Computed properties of Sb2TaOsO8 (I-4)

This crystal was derived from Sb2TaReO8 (I-4; itself made from WBiO4 by substitution) by replacing Re by Os.

We optimised the atoms and lattice with plane-wave PBE in Quantum ESPRESSO, keeping the symmetry. We then ran r2SCAN (VASP) on the result. For comparison we relaxed it with the machine-learned potential SevenNet-l3i5.

Computing times, on virtual CPUs of a shared server
Method | k-points | One run
PBE (Quantum ESPRESSO) | 8×8×8 | 4.8 min on 16 CPUs
r2SCAN (VASP) | 8×8×8 | not given
SevenNet-l3i5 | n/a | 1.2 s on 1 CPU
One run is the wall time to compute the 12-atom cell from scratch, at fixed geometry with those k-points, plus any analysis of its bands, orbitals and charges, which differs between methods.

A machine-learned potential finds that this structure, once disturbed, distorts and gains at least 96 meV per atom. The density of states is a broadened average over interpolated bands, and can be 20% or more from the value at the Fermi level itself. PBE often misses the gap of magnetic compounds like this one. The spins were started parallel, and another order may lie lower.

data_Sb2TaOsO8
_symmetry_space_group_name_H-M 'I-4'
_symmetry_Int_Tables_number 82
_cell_length_a 5.279
_cell_length_b 5.279
_cell_length_c 11.311
_cell_angle_alpha 90
_cell_angle_beta 90
_cell_angle_gamma 90
loop_
_atom_site_label
_atom_site_fract_x
_atom_site_fract_y
_atom_site_fract_z
O1 0.2551 0.1724 0.0863
O2 0.1809 0.2581 0.3361
Sb1 0.5 0 0.25
Sb2 0 0 0.5
Ta1 0 0 0
Os1 0 0.5 0.25

Formation energy (eV/atom): PBE gives −1.403
Spin moment per atom (μB): PBE gives 0.07, r2SCAN gives 0.08
Volume per atom (Å³): PBE gives 13.13, SevenNet-l3i5 gives 13.28
Density of states within 0.4 eV of E_F (states/eV per atom): PBE gives 0.23, r2SCAN gives 0.17

It has no band gap in PBE, and the states at the Fermi level are mainly Os d and O p.

At 0 K, SevenNet-l3i5 finds it unstable, with imaginary vibration at the zone centre (down to 94i cm⁻¹).